Relaxed structures: NiFe

Films of NiFe with (110) faces were cut to different thicknesses. Each has the bulk's composition, and bare surfaces. Indices refer to the conventional cell of the ordered crystal (P4/mmm). On the cubic axes of the simpler crystal in which Fe and Ni aren't told apart, (110) is of the type {100}. The in-plane lattice was held at the bulk's, and all atoms relaxed.

The (110) surface of NiFe (P4/mmm), 10.5 Å film, spin-polarized, relaxed in PBEsol:
12
Lattice="3.5333 0 0 0 3.4902 0 0 0 21.7258" pbc="T T F"
Fe 0 1.745 6.504
Ni 1.767 0 6.556
Fe 0 0 8.229
Ni 1.767 1.745 8.238
Ni 1.767 0 9.989
Fe 0 1.745 9.985
Fe 0 0 11.741
Ni 1.767 1.745 11.737
Ni 1.767 0 13.488
Fe 0 1.745 13.497
Fe 0 0 15.222
Ni 1.767 1.745 15.17

The (110) surface of NiFe (P4/mmm), 14.0 Å film, spin-polarized, relaxed in PBEsol:
16
Lattice="3.5333 0 0 0 3.4902 0 0 0 25.2161" pbc="T T F"
Fe 0 1.745 6.514
Ni 1.767 0 6.57
Fe 0 0 8.235
Ni 1.767 1.745 8.249
Ni 1.767 0 9.993
Fe 0 1.745 9.994
Fe 0 0 11.739
Ni 1.767 1.745 11.735
Ni 1.767 0 13.482
Fe 0 1.745 13.477
Fe 0 0 15.223
Ni 1.767 1.745 15.223
Ni 1.767 0 16.967
Fe 0 1.745 16.981
Ni 1.767 1.745 18.646
Fe 0 0 18.702
